Relaxed structures: Pd2CuSn

In Pd2CuSn, every Sn atom was replaced by In, Sb or Bi. Each began in the structure of Pd2CuSn, and the atoms and the lattice relaxed within its symmetry.

Pd2CuSn (P-6m2), unstable to distortion according to a learned potential, relaxed in LAK (VASP):
{"group": "P-6m2", "cell": {"a": 3.98, "c": 5.697}, "sites": [["Cu", "1a", 0, 0, 0], ["Pd", "2i", "2/3", "1/3", 0.2434], ["Sn", "1d", "1/3", "2/3", 0.5]]}

Pd2CuSn (P-6m2), unstable to distortion according to a learned potential, relaxed in PW91 (SIESTA):
{"group": "P-6m2", "cell": {"a": 3.929, "c": 5.582}, "sites": [["Cu", "1a", 0, 0, 0], ["Pd", "2i", "2/3", "1/3", 0.24], ["Sn", "1d", "1/3", "2/3", 0.5]]}

Pd2CuIn (P-6m2), unstable to distortion according to a learned potential, relaxed in PW91 (SIESTA):
{"group": "P-6m2", "cell": {"a": 3.825, "c": 5.828}, "sites": [["Cu", "1a", 0, 0, 0], ["In", "1d", "1/3", "2/3", 0.5], ["Pd", "2i", "2/3", "1/3", 0.2324]]}

Pd2CuSb (P-6m2), unstable to distortion according to a learned potential, relaxed in PW91 (SIESTA):
{"group": "P-6m2", "cell": {"a": 3.99, "c": 5.472}, "sites": [["Cu", "1a", 0, 0, 0], ["Pd", "2i", "2/3", "1/3", 0.2432], ["Sb", "1d", "1/3", "2/3", 0.5]]}

Pd2CuBi (P-6m2), unstable to distortion according to a learned potential, relaxed in LAK (VASP):
{"group": "P-6m2", "cell": {"a": 4.16, "c": 5.652}, "sites": [["Bi", "1d", "1/3", "2/3", 0.5], ["Cu", "1a", 0, 0, 0], ["Pd", "2i", "2/3", "1/3", 0.2379]]}

Pd2CuBi (P-6m2), unstable to distortion according to a learned potential, relaxed in PW91 (SIESTA):
{"group": "P-6m2", "cell": {"a": 4.1, "c": 5.52}, "sites": [["Bi", "1d", "1/3", "2/3", 0.5], ["Cu", "1a", 0, 0, 0], ["Pd", "2i", "2/3", "1/3", 0.236]]}

Pd2CuBi (P-6m2), held on the lattice of Pd2CuSn, relaxed in PBEsol (GPAW):
{"group": "P-6m2", "cell": {"a": 3.843, "c": 5.509}, "sites": [["Bi", "1d", "1/3", "2/3", 0.5], ["Cu", "1a", 0, 0, 0], ["Pd", "2i", "2/3", "1/3", 0.2346]]}

Pd2CuBi (P-6m2), held on the lattice of Pd2CuSn, relaxed in PW91 (SIESTA):
{"group": "P-6m2", "cell": {"a": 3.929, "c": 5.583}, "sites": [["Bi", "1d", "1/3", "2/3", 0.5], ["Cu", "1a", 0, 0, 0], ["Pd", "2i", "2/3", "1/3", 0.2323]]}
